Computed properties of LuSbP (C2)

LuSbP was modelled from LuSbAs (C2; itself made from LaSb2 by substitution) by replacing As by P.

Method
Structure relaxed by PBEsol in the program VASP.

Computing times, on virtual CPUs of a shared server
Method | k-points | One run
PBEsol (VASP) | 8×8×2 | 3.1 min on 4 CPUs
rSCAN (VASP) | 8×8×2 | 8.2 min on 8 CPUs
One run is the wall time to compute the 12-atom cell from scratch, at fixed geometry with those k-points, plus any analysis of its bands, orbitals and charges, which differs between methods.

The density of states is a broadened average over interpolated bands, and can be 20% or more from the value at the Fermi level itself. The formation energy's elemental references include orthorhombic P.

Properties
Property | PBEsol
Formation energy (eV/atom) | −0.767
Volume per atom (Å³) | 21.87
Density of states within 0.4 eV of E_F (states/eV per atom) | 0.24

It has no band gap in PBEsol. Local-orbital PBE in the program CP2K has no result, as its relaxation didn't settle in 14 steps. The machine-learned potential SevenNet-0 has no result, as it relaxes the crystal to another structure.

Structure
data_LuSbP
_symmetry_space_group_name_H-M 'C2'
_symmetry_Int_Tables_number 5
_cell_length_a 5.604
_cell_length_b 5.478
_cell_length_c 17.1
_cell_angle_alpha 90
_cell_angle_beta 90.51
_cell_angle_gamma 90
loop_
_atom_site_label
_atom_site_fract_x
_atom_site_fract_y
_atom_site_fract_z
P1 0.2273 0.3744 0.1779
P2 0 0.1 0
P3 0 0.3915 0.5
Sb1 0.2336 0.1319 0.3037
Sb2 0 0.8957 0.5
Sb3 0 0.5891 0
Lu1 0.2646 0.1284 0.6352
Lu2 0.2265 0.8772 0.1391